Relaxed structures: BaAg2Sb2

Superlattices of BaAg2Sb2 and BaAg2As2 were built with (001) interfaces. Each has n planes of Sb and then n of As, and n was varied. Indices refer to the conventional cell of the ordered crystal (I4/mmm). Each stands free: its atoms and lattice relaxed, so the two kinds of layer share one in-plane lattice. The two pure crystals are given unstrained, in the same structure.

BaAg2Sb2 (I4/mmm), unstable to distortion according to a learned potential, relaxed in PBEsol (VASP):
{"group": "I4/mmm", "cell": {"a": 4.731, "c": 11.857}, "sites": [["Ag", "4d", 0, 0.5, 0.25], ["Ba", "2a", 0, 0, 0], ["Sb", "4e", 0, 0, 0.3761]]}

BaAg2SbAs (I4mm), 1 + 1 superlattice, unstable to distortion according to a learned potential, relaxed in PBEsol (VASP):
{"group": "I4mm", "cell": {"a": 4.604, "c": 11.561}, "sites": [["Ag", "4b", 0, 0.5, 0.2552], ["As", "2a", 0, 0, 0.3772], ["Ba", "2a", 0, 0, 0.9942], ["Sb", "2a", 0, 0, 0.6182]]}

BaAg2SbAs (P4/mmm), 2 + 2 superlattice, relaxed in PBEsol (VASP):
{"group": "P4/mmm", "cell": {"a": 4.582, "c": 11.7}, "sites": [["Ag", "4i", 0, 0.5, 0.269], ["As", "2g", 0, 0, 0.3925], ["Ba", "1a", 0, 0, 0], ["Ba", "1d", 0.5, 0.5, 0.5], ["Sb", "2h", 0.5, 0.5, 0.1327]]}

BaAg2SbAs (I4mm), 3 + 3 superlattice, unstable to distortion according to a learned potential, relaxed in r2SCAN (VASP):
{"group": "I4mm", "cell": {"a": 4.666, "c": 35.354}, "sites": [["Ag", "4b", 0, 0.5, 0.0884], ["Ag", "4b", 0, 0.5, 0.2527], ["Ag", "4b", 0, 0.5, 0.4076], ["As", "2a", 0, 0, 0.2118], ["As", "2a", 0, 0, 0.7939], ["As", "2a", 0, 0, 0.8652], ["Ba", "2a", 0, 0, 0.3305], ["Ba", "2a", 0, 0, 0.6736], ["Ba", "2a", 0, 0, 0.9978], ["Sb", "2a", 0, 0, 0.134], ["Sb", "2a", 0, 0, 0.4524], ["Sb", "2a", 0, 0, 0.5434]]}

BaAg2SbAs (I4mm), 3 + 3 superlattice, unstable to distortion according to a learned potential, relaxed in PBEsol (VASP):
{"group": "I4mm", "cell": {"a": 4.573, "c": 35.172}, "sites": [["Ag", "4b", 0, 0.5, 0.0884], ["Ag", "4b", 0, 0.5, 0.2529], ["Ag", "4b", 0, 0.5, 0.4071], ["As", "2a", 0, 0, 0.2123], ["As", "2a", 0, 0, 0.7939], ["As", "2a", 0, 0, 0.8656], ["Ba", "2a", 0, 0, 0.3305], ["Ba", "2a", 0, 0, 0.6737], ["Ba", "2a", 0, 0, 0.9978], ["Sb", "2a", 0, 0, 0.1339], ["Sb", "2a", 0, 0, 0.4524], ["Sb", "2a", 0, 0, 0.5431]]}

BaAg2As2 (I4/mmm), relaxed in r2SCAN (VASP):
{"group": "I4/mmm", "cell": {"a": 4.571, "c": 11.257}, "sites": [["Ag", "4d", 0, 0.5, 0.25], ["As", "4e", 0, 0, 0.3843], ["Ba", "2a", 0, 0, 0]]}
